Crystal record: KFeSi2O6 (C2/c)

The starting structure is that of NaMnSi2O6 (C2/c), with Mn replaced by Fe, and Na replaced by K.

VASP relaxed the atoms and the lattice in PBE+U, with PBE PAW potentials (O, Si, K_sv, Fe_pv), a 520 eV cutoff, Gaussian smearing of 0.05 eV, U = 5.3 eV on Fe d and 4×4×4 k-points along the computed cell's own vectors. r2SCAN was run once at that geometry, with no U, from the same starting spins. The spins are collinear and spin–orbit coupling is left out, so no moment has an orbital part. An atom's moment is the part within a sphere round it, so the atoms' moments needn't add up to the cell's. In a test, such moments on V to Ni lay typically 0.2 to 0.4 μB from measured ordered moments. In a test, a search of spin orders like the one below ended with antiparallel spins for three in four known antiferromagnets, and with parallel ones for seven in eight ferromagnets.

Computing times, on virtual CPUs of a shared Intel Xeon server
Method | k-points | Work | Runs | Total CPU time
PBE+U (VASP) | 4×4×4 | 1 cell of 20 atoms, relaxed | 5 | 64 min
r2SCAN (VASP) | 4×4×4 | 1 cell of 20 atoms, fixed geometry | 1 | 36 min
A total includes any relaxation, mostly from another method's geometry, and further runs for band edges, spin states, other properties or references, whose cells and meshes can differ.

The PBE+U formation energy is against the pure elements, each relaxed by the same method but with no U on Fe. It includes the fitted corrections of Wang et al. (2021) that the Materials Project uses: −0.687 eV for each O and −2.256 eV for each Fe. In a test on known compounds, such values lay typically 0.05 eV per atom from measured enthalpies, and over 0.18 in one case of ten. It doesn't show whether the crystal is stable against other compounds.

Net spin moment of the 20-atom cell: PBE+U gives 0.00 μB, r2SCAN gives 0.00 μB
Formation energy: PBE+U gives −2.703 eV/atom
Volume: PBE+U gives 11.88 Å³ per atom

In PBE+U the state given has antiparallel spins that cancel, and a gap at the computed k-points. Its spins started with sizes of 5 μB on Fe. The crystal was first relaxed from a start with parallel spins, and one other pattern of signs was then tried at that geometry. That lay 22 meV per atom of Fe below the first state, so it was relaxed in its turn and is the one given. The first had parallel spins, with a net moment of 10.00 μB for this cell. An order that wasn't tried may lie lower. The relaxation kept the symmetry of the atoms and their starting spins. Any distortions of under 0.02 Å were then averaged out.

The crystal is monoclinic (C2/c). Its 20-atom cell in extended XYZ format, in Å:
20
Lattice="4.9464 -4.5926 0.0301 4.9464 4.5926 0.0301 -1.4398 0 5.2223" pbc="T T T"
O 5.746 -0.089 2.82
O 1.987 -0.089 5.074
O 2.707 0.089 2.463
O 6.466 0.089 0.209
O 6.052 -2.27 1.277
O 3.121 -2.27 1.394
O 2.401 2.27 4.006
O 5.332 2.27 3.888
O 7.517 0.618 4.649
O 0.216 0.618 3.244
O 0.936 -0.618 0.633
O 8.236 -0.618 2.038
Si 6.648 -0.8 1.617
Si 5.928 0.8 4.228
Si 2.525 -0.8 1.054
Si 1.805 0.8 3.665
K 4.586 1.775 1.336
K 3.867 -1.775 3.947
Fe 4.586 -3.633 1.336
Fe 3.867 3.633 3.947

Spin moments in μB, in the same order of atoms:
PBE+U: 0.00 0.00 0.00 0.00 0.09 0.09 −0.09 −0.09 0.02 0.02 −0.02 −0.02 0.01 −0.01 0.01 −0.01 0.00 0.00 4.34 −4.34
r2SCAN: 0.00 0.00 0.00 0.00 0.12 0.12 −0.12 −0.12 0.02 0.02 −0.02 −0.02 0.01 −0.01 0.01 −0.01 0.00 0.00 4.17 −4.17